Relaxed structures: HfSe2

In HfSe2, one Se atom in 18 was replaced by Cl or Bi. All runs used one cell of 27 atoms, in which the atoms and the lattice relaxed.

Cl substituting for Se in HfSe2 (P-3m1), 1 in 18, relaxed in r2SCAN+D3(BJ):
{"group": "R3m", "cell": {"a": 11.199, "c": 18.673}, "sites": [["Cl", "3a", 0, 0, 0.6311], ["Hf", "9b", 0.1016, 0.5508, 0.2183], ["Hf", "9b", 0.1099, 0.5549, 0.5588], ["Hf", "9b", 0.1108, 0.2216, 0.2223], ["Se", "3a", 0, 0, 0.3067], ["Se", "3a", 0, 0, 0.9751], ["Se", "9b", 0.2182, 0.1091, 0.8047], ["Se", "9b", 0.221, 0.1105, 0.4719], ["Se", "9b", 0.2216, 0.4432, 0.8059], ["Se", "18c", 0.0008, 0.3304, 0.6402]]}

Cl substituting for Se in HfSe2 (P-3m1), 1 in 18, relaxed in PBE+D3(BJ):
{"group": "R3m", "cell": {"a": 11.1, "c": 18.331}, "sites": [["Cl", "3a", 0, 0, 0.6339], ["Hf", "9b", 0.102, 0.551, 0.2186], ["Hf", "9b", 0.11, 0.555, 0.5587], ["Hf", "9b", 0.1108, 0.2216, 0.2223], ["Se", "3a", 0, 0, 0.3098], ["Se", "3a", 0, 0, 0.9783], ["Se", "9b", 0.2183, 0.1091, 0.8016], ["Se", "9b", 0.221, 0.1105, 0.4687], ["Se", "9b", 0.2216, 0.4432, 0.8026], ["Se", "18c", 0.0007, 0.3305, 0.6434]]}

Bi substituting for Se in HfSe2 (P-3m1), 1 in 18, relaxed in r2SCAN+D3(BJ):
{"group": "R3m", "cell": {"a": 11.24, "c": 18.852}, "sites": [["Bi", "3a", 0, 0, 0.6605], ["Hf", "9b", 0.1089, 0.5545, 0.2188], ["Hf", "9b", 0.1104, 0.5552, 0.5565], ["Hf", "9b", 0.1108, 0.2216, 0.2212], ["Se", "3a", 0, 0, 0.3041], ["Se", "3a", 0, 0, 0.9718], ["Se", "9b", 0.2203, 0.1102, 0.8057], ["Se", "9b", 0.2217, 0.4433, 0.8053], ["Se", "9b", 0.2218, 0.4437, 0.138], ["Se", "18c", 0.0015, 0.3337, 0.3046]]}

Bi substituting for Se in HfSe2 (P-3m1), 1 in 18, relaxed in PBE+D3(BJ):
{"group": "R3m", "cell": {"a": 11.121, "c": 18.447}, "sites": [["Bi", "3a", 0, 0, 0.6633], ["Hf", "9b", 0.1077, 0.5539, 0.2176], ["Hf", "9b", 0.1101, 0.5551, 0.5574], ["Hf", "9b", 0.1106, 0.2213, 0.2213], ["Se", "3a", 0, 0, 0.308], ["Se", "3a", 0, 0, 0.976], ["Se", "9b", 0.219, 0.1095, 0.8022], ["Se", "9b", 0.2214, 0.4429, 0.8018], ["Se", "9b", 0.2217, 0.4434, 0.134], ["Se", "18c", 0.0026, 0.3347, 0.3083]]}
